Computed properties of Pt4SnSi3S4 (P1)

Pt4SnSi3S4 was built from PtSiS (Pca21) by replacing 25% of the Si by Sn in an ordered pattern.

Method
r2SCAN: meta-GGA DFT (our DFT code), gave the structure
HSE06: hybrid DFT (our DFT code), at the r2SCAN geometry
PBEsol: plane-wave DFT (our DFT code), relaxed for itself

Computing times, on virtual CPUs of a shared AMD EPYC server
Method | k-points | One run
r2SCAN (our DFT code) | 4×4×4 | 83 s on 1 CPU
PBEsol (our DFT code) | 4×4×4 | 41 s on 1 CPU
LAK (VASP) | 4×4×4 | not given
OFR2 (VASP) | 4×4×4 | not given
HSE06 (our DFT code) | 3×2×3 | 58 s on 1 CPU
One run is the wall time to compute the 12-atom cell from scratch, at fixed geometry with those k-points, plus any analysis of its bands, orbitals and charges, which differs between methods.

Spin-orbit coupling is left out of the properties listed below, though the crystal holds Pt. The formation energy's elemental references include the S8 molecule.

Structure
The crystal is triclinic (P1). Its primitive cell in POSCAR format:
Pt4SnSi3S4
1.0
5.9009 0.0516 0.0468
0.0522 5.9666 -0.0604
0.0466 -0.0595 5.8546
Sn Si S Pt
1 3 4 4
Direct
0.1177 0.1218 0.3778
0.889 0.8671 0.8893
0.398 0.1369 0.8869
0.609 0.8648 0.3952
0.1061 0.6393 0.0992
0.8765 0.3716 0.615
0.3864 0.6452 0.6058
0.61 0.3607 0.1055
0.009 0.241 0.9767
0.9769 0.742 0.5075
0.5097 0.2418 0.5087
0.5117 0.7678 0.0038

Stability
At 0 K, r2SCAN finds no imaginary vibration at the zone centre. Its r2SCAN energy of mixing from PtSiS and PtSnS in the Pca21 structure is +37 meV/atom.

Properties
Band gap (eV): r2SCAN gives 1.14, HSE06 gives 1.47, PBEsol gives 0.94
Formation energy (eV/atom): r2SCAN gives −0.765, PBEsol gives −0.745
Volume per atom (Å³): r2SCAN gives 17.17, PBEsol gives 16.78
Mean static permittivity: r2SCAN gives 19.4, PBEsol gives 21.3
Bulk modulus (GPa): PBEsol gives 154

In r2SCAN the gap is indirect.